Cubic La3Pt3Sb4 from first principles

This crystal was derived from La3Pt3Bi4 (I-43d) by replacing Bi by Sb.

Method
The geometry is from r2SCAN (our DFT code, 500 eV cutoff) under symmetry constraints. Values from PBEsol (VASP) and the machine-learned potential PET-MAD-S 1.6 follow a separate relaxation.

Computing times, on virtual CPUs of a shared Intel Xeon (Granite Rapids) server
Method | k-points | One run
r2SCAN (our DFT code) | 5×5×5 | 3 min on 4 CPUs
r2SCAN (VASP) | 5×5×5 | not given
PBEsol (VASP) | 5×5×5 | not given
revTPSS (VASP) | 5×5×5 | not given
PET-MAD-S 1.6 | n/a | under 1 s on 1 CPU
One run is the wall time to compute the 20-atom cell from scratch, at fixed geometry with those k-points, plus any analysis of its bands, orbitals and charges, which differs between methods.

The density of states is a broadened average over interpolated bands, and can be 20% or more from the value at the Fermi level itself. The k-mesh alone can make changes of about 3% in the density of states, so its trend here is hardly resolved.

Properties
Property | r2SCAN | PBEsol | PET-MAD-S 1.6
Formation energy (eV/atom) | −1.197 | −1.089 | −1.232
Volume per atom (Å³) | 25.40 | 24.43 | 25.16
Bulk modulus (GPa) | n/a | n/a | 69
Density of states within 0.4 eV of E_F (states/eV per atom) | 0.77 | 0.79 | n/a

It has no band gap in r2SCAN.

Stability
At 0 K, PET-MAD-S 1.6 finds no imaginary vibration at the zone centre.

Structure
data_La3Pt3Sb4
_symmetry_space_group_name_H-M 'I-43d'
_symmetry_Int_Tables_number 220
_cell_length_a 10.053
_cell_length_b 10.053
_cell_length_c 10.053
_cell_angle_alpha 90
_cell_angle_beta 90
_cell_angle_gamma 90
loop_
_atom_site_label
_atom_site_fract_x
_atom_site_fract_y
_atom_site_fract_z
La1 0 0.25 0.375
Pt1 0 0.25 0.875
Sb1 0.0803 0.0803 0.0803